Relaxed structures: NbW6

Biaxial strain was applied to NbW6 in the (001) plane. Positive strain is tensile. Indices refer to the conventional cell of the ordered crystal (C2/m). On the cubic axes of the simpler crystal in which Nb and W aren't told apart, (001) is of the type {554}. The atoms and the rest of the lattice relaxed, so that the only stress is the imposed one.

NbW6 (C2/m), +1% biaxial strain in the (001) plane, relaxed in PBE (VASP):
{"group": "C2/m", "cell": {"a": 18.599, "b": 4.567, "c": 2.744, "beta": 95.88}, "sites": [["Nb", "2a", 0, 0, 0], ["W", "4i", 0.0729, 0.5, 0.7158], ["W", "4i", 0.1443, 0, 0.435], ["W", "4i", 0.215, 0.5, 0.1447]]}

NbW6 (C2/m), +2% biaxial strain in the (001) plane, relaxed in PBE (VASP):
{"group": "C2/m", "cell": {"a": 18.783, "b": 4.612, "c": 2.724, "beta": 96.02}, "sites": [["Nb", "2a", 0, 0, 0], ["W", "4i", 0.073, 0.5, 0.7155], ["W", "4i", 0.1444, 0, 0.4352], ["W", "4i", 0.215, 0.5, 0.1447]]}

NbW6 (C2/m), +3% biaxial strain in the (001) plane, relaxed in PBE (VASP):
{"group": "C2/m", "cell": {"a": 18.967, "b": 4.658, "c": 2.706, "beta": 96.18}, "sites": [["Nb", "2a", 0, 0, 0], ["W", "4i", 0.0731, 0.5, 0.7152], ["W", "4i", 0.1445, 0, 0.4354], ["W", "4i", 0.215, 0.5, 0.1447]]}

NbW6 (C2/m), +3% biaxial strain in the (001) plane, other dimensions held, relaxed in PBE (VASP):
{"group": "C2/m", "cell": {"a": 18.967, "b": 4.658, "c": 2.768, "beta": 95.94}, "sites": [["Nb", "2a", 0, 0, 0], ["W", "4i", 0.0732, 0.5, 0.7151], ["W", "4i", 0.1446, 0, 0.4361], ["W", "4i", 0.2151, 0.5, 0.1448]]}
